Tetragonal HfSc7As4 from first principles

HfSc7As4 was derived from Sc2As (P4/nmm) by replacing 12.5% of the Sc by Hf in an ordered pattern.

How was it computed?
Structure relaxed by r2SCAN in the program VASP. Relaxed separately: PBEsol (VASP) and the machine-learned potential SevenNet-0.

Computing times, on virtual CPUs of a shared Intel Xeon server
Method | k-points | One run
r2SCAN (VASP) | 5×5×5 | 4.1 min on 2 CPUs
PBEsol (VASP) | 5×5×5 | 2.5 min on 1 CPU
MS-B86bl (VASP) | 5×5×5 | 4.5 min on 2 CPUs
SevenNet-0 | n/a | under 1 s on 1 CPU
One run is the wall time to compute the 12-atom cell from scratch, at fixed geometry with those k-points, plus any analysis of its bands, orbitals and charges, which differs between methods.

Optical values are for the mean permittivity over polarisations, from direct transitions, broadened by 0.1 eV or more, and lack excitons, local fields and phonons. They have a k-mesh of their own (8×8×8), which can leave them a few per cent off. Free electrons have Gaussian fillings of 0.2 eV here, and an assumed damping of 0.1 eV. In tests on known metals, the reflectance of orange or red light was typically 5 points off, but up to 30 in coloured ones such as copper and gold. In tests on known crystals, the index and extinction at 193 nm were typically 0.1 off, and at times 0.6.

Where are the atoms?
data_HfSc7As4
_symmetry_space_group_name_H-M 'I-42m'
_symmetry_Int_Tables_number 121
_cell_length_a 5.655
_cell_length_b 5.655
_cell_length_c 14.914
_cell_angle_alpha 90
_cell_angle_beta 90
_cell_angle_gamma 90
loop_
_atom_site_label
_atom_site_fract_x
_atom_site_fract_y
_atom_site_fract_z
Hf1 0 0 0
Sc1 0 0 0.5
Sc2 0 0.5 0
Sc3 0.2517 0.2517 0.3234
As1 0.2496 0.2496 0.1383

What does the calculation predict?
Formation energy (eV/atom): r2SCAN gives −1.075, PBEsol gives −1.000, SevenNet-0 gives −0.934
Volume per atom (Å³): r2SCAN gives 19.87, PBEsol gives 19.27, SevenNet-0 gives 20.48
Reflectance at 589 nm (%): r2SCAN gives 39.9, PBEsol gives 40.7
Refractive index at 589 nm: r2SCAN gives 2.84, PBEsol gives 3.04
Extinction coefficient at 193 nm: r2SCAN gives 2.21, PBEsol gives 2.33
Bulk modulus (GPa): PBEsol gives 96

It has no band gap in r2SCAN, and the states at the Fermi level are mainly Sc d. LDA in the program GPAW has no result, as it didn't converge within the allowed steps.

What is known of its stability?
At 0 K, PBEsol finds no imaginary vibration at the zone centre, though SevenNet-0 finds a vibration that is very soft or unstable.